Orthorhombic K2VI3F from first principles

This crystal was derived from K2VCl3F (Immm) by replacing Cl by I.

The geometry is from HSE06 (our DFT code, 420 eV cutoff) under symmetry constraints. Single-point runs followed with MS1 (VASP). Values from r2SCAN (our DFT code) and the machine-learned potential PET-OMat-S follow a separate relaxation.

Computing times, on virtual CPUs of a shared AMD EPYC server
Method | k-points | One run
HSE06 (our DFT code) | 4×4×4 | 64 s on 4 CPUs
r2SCAN (our DFT code) | 8×8×8 | 2 min on 2 CPUs
MS1 (VASP) | 8×8×8 | not given
r2SCAN+D3(BJ)-ATM (our DFT code) | 8×8×8 | 71 s on 2 CPUs
PET-OMat-S | n/a | under 1 s on 1 CPU
PBEsol+DMFT (w2dynamics) | 8×8×8 | not given
One run is the wall time to compute the 7-atom cell from scratch, at fixed geometry with those k-points, plus any analysis of its bands, orbitals and charges, which differs between methods. Semilocal runs correct the energies, forces and stresses of HSE06 (our DFT code) for a coarse k-mesh, and a single run's time leaves them out. DMFT's k-points and times are for primitive cells, which can have fewer atoms, and one run covers its bands and all the iterations of its loop.

Spin-orbit coupling is left out of the properties listed below, though the crystal holds I. The formation energy's elemental references include the I2 molecule. MS1 is a meta-GGA “made simple”, with one fitted parameter. MS1 typically makes a semiconductor's gap 0.6 eV too narrow. The HSE06 k-mesh is coarse, which can put its gap about 0.05 eV off. Bulk K2VI3F was computed with parallel spins. At its relaxed geometry under PBEsol, the lower of two antiparallel starts ends within 15 meV per magnetic atom, so the true order is left open.

The crystal is orthorhombic (Immm). Its primitive cell in fractional coordinates:
a, b, c = 4.22, 5.807, 9.966 Å; α, β, γ = 106.94°, 102.22°, 90°
F 0.5 0 0
I 0 0.5 0
I 0.8422 0.8422 0.6845
I 0.1578 0.1578 0.3155
K 0.6498 0.6498 0.2996
K 0.3502 0.3502 0.7004
V 0 0 0

At 0 K, HSE06 finds no imaginary vibration at the zone centre, though PBEsol in our DFT code finds almost no stiffness against one strain.

Property | HSE06 | r2SCAN | PET-OMat-S | MS1
Band gap (eV) | 2.81 | 1.01 | n/a | 1.24
Formation energy (eV/atom) | −1.819 | −1.809 | n/a | n/a
Spin moment per atom (μB) | 0.43 | 0.43 | n/a | 0.43
Volume per atom (Å³) | 32.55 | 32.05 | 33.58 | n/a
Highest phonon at Γ (cm⁻¹) | 321 | 334 | 350 | n/a

Local-orbital LDA in the program CP2K disagrees on the band gap, giving 0.00 eV. OptB88-vdW in the program VASP disagrees on the band gap, giving 0.00 eV. Dynamical mean-field theory (PBEsol+DMFT in w2dynamics; U = 5.8 eV and J = 0.64 eV on V d; a static U of 12 eV on F p and 3 eV on I p) describes the paramagnet at 600 K. Such results depend on U and J, and a gap is typically 0.6 eV off. The paramagnet is an insulator, whose states are 86% V d just below the gap and 82% just above. It has a gap of about 2.9 eV and unscreened d moments of up to 3.0 μB.